Relaxed structures: CaAg2Si2

In CaAg2Si2, a fraction x of the Si atoms was replaced by Sn. Every composition used one cell of 15 atoms with 6 of these sites, and the atoms and the lattice relaxed.

CaAg2Si2 (Fmmm), relaxed in r2SCAN:
{"group": "Fmmm", "cell": {"a": 6.011, "b": 6.016, "c": 10.535}, "sites": [["Ag", "8f", 0.25, 0.25, 0.25], ["Ca", "4a", 0, 0, 0], ["Si", "8i", 0, 0, 0.3917]]}

CaAg2Si2 (Fmmm), relaxed in PBEsol:
{"group": "Fmmm", "cell": {"a": 5.962, "b": 5.968, "c": 10.416}, "sites": [["Ag", "8f", 0.25, 0.25, 0.25], ["Ca", "4a", 0, 0, 0], ["Si", "8i", 0, 0, 0.3902]]}

CaAg2Si2 (Fmmm), relaxed in HSE06:
{"group": "Fmmm", "cell": {"a": 6.035, "b": 6.038, "c": 10.559}, "sites": [["Ag", "8f", 0.25, 0.25, 0.25], ["Ca", "4a", 0, 0, 0], ["Si", "8i", 0, 0, 0.3922]]}

Ca3Ag6SnSi5 (Fmm2), relaxed in PBEsol:
{"group": "Fmm2", "cell": {"a": 6.031, "b": 18.275, "c": 10.565}, "sites": [["Ag", "8b", 0.25, 0.25, 0.083], ["Ag", "16e", 0.2411, 0.0915, 0.589], ["Ca", "4a", 0, 0, 0.3263], ["Ca", "8c", 0, 0.1694, 0.8333], ["Si", "4a", 0, 0, 0.7064], ["Si", "8c", 0, 0.1688, 0.2247], ["Si", "8c", 0, 0.1692, 0.4417], ["Sn", "4a", 0, 0, 0.9458]]}

Ca3Ag6SnSi5 (Fmm2), relaxed in HSE06:
{"group": "Fmm2", "cell": {"a": 6.104, "b": 18.453, "c": 10.731}, "sites": [["Ag", "8b", 0.25, 0.25, 0.0838], ["Ag", "16e", 0.241, 0.0911, 0.0778], ["Ca", "4a", 0, 0, 0.341], ["Ca", "8c", 0, 0.1693, 0.8337], ["Si", "4a", 0, 0, 0.9567], ["Si", "8c", 0, 0.1685, 0.4399], ["Si", "8c", 0, 0.1687, 0.2273], ["Sn", "4a", 0, 0, 0.7217]]}

Ca3Ag6Sn4Si2 (C2/m), relaxed in PBEsol:
{"group": "C2/m", "cell": {"a": 11.111, "b": 6.324, "c": 10.922, "beta": 120.26}, "sites": [["Ag", "4g", 0, 0.2282, 0], ["Ag", "8j", 0.1456, 0.2314, 0.3136], ["Ca", "2c", 0, 0, 0.5], ["Ca", "4i", 0.1654, 0.5, 0.8358], ["Si", "4i", 0.0579, 0, 0.8441], ["Sn", "4i", 0.1242, 0.5, 0.4983], ["Sn", "4i", 0.2184, 0.5, 0.1643]]}

Ca3Ag6Sn4Si2 (C2/m), relaxed in HSE06:
{"group": "C2/m", "cell": {"a": 11.286, "b": 6.382, "c": 11.074, "beta": 120.4}, "sites": [["Ag", "4g", 0, 0.2289, 0], ["Ag", "8j", 0.147, 0.2335, 0.3141], ["Ca", "2c", 0, 0, 0.5], ["Ca", "4i", 0.1648, 0.5, 0.8353], ["Si", "4i", 0.0585, 0, 0.8428], ["Sn", "4i", 0.1226, 0.5, 0.499], ["Sn", "4i", 0.2206, 0.5, 0.1638]]}

Ca3Ag6Sn5Si (Fmm2), relaxed in PBEsol:
{"group": "Fmm2", "cell": {"a": 6.324, "b": 19.16, "c": 11.385}, "sites": [["Ag", "8b", 0.25, 0.25, 0.2533], ["Ag", "16e", 0.2336, 0.0755, 0.7411], ["Ca", "4a", 0, 0, 0.0061], ["Ca", "8c", 0, 0.1653, 0.5058], ["Si", "4a", 0, 0, 0.612], ["Sn", "4a", 0, 0, 0.3879], ["Sn", "8c", 0, 0.1635, 0.8821], ["Sn", "8c", 0, 0.1638, 0.1237]]}

Ca3Ag6Sn5Si (Fmm2), relaxed in HSE06:
{"group": "Fmm2", "cell": {"a": 6.398, "b": 19.34, "c": 11.574}, "sites": [["Ag", "8b", 0.25, 0.25, 0.2524], ["Ag", "16e", 0.2351, 0.0759, 0.7416], ["Ca", "4a", 0, 0, 0.0068], ["Ca", "8c", 0, 0.1653, 0.5061], ["Si", "4a", 0, 0, 0.6106], ["Sn", "4a", 0, 0, 0.3905], ["Sn", "8c", 0, 0.1637, 0.8832], ["Sn", "8c", 0, 0.1641, 0.121]]}

CaAg2Sn2 (Fmmm), relaxed in PBEsol:
{"group": "Fmmm", "cell": {"a": 6.352, "b": 6.371, "c": 11.761}, "sites": [["Ag", "8f", 0.25, 0.25, 0.25], ["Ca", "4a", 0, 0, 0], ["Sn", "8i", 0, 0, 0.383]]}

CaAg2Sn2 (Fmmm), relaxed in HSE06:
{"group": "Fmmm", "cell": {"a": 6.431, "b": 6.445, "c": 11.937}, "sites": [["Ag", "8f", 0.25, 0.25, 0.25], ["Ca", "4a", 0, 0, 0], ["Sn", "8i", 0, 0, 0.3846]]}
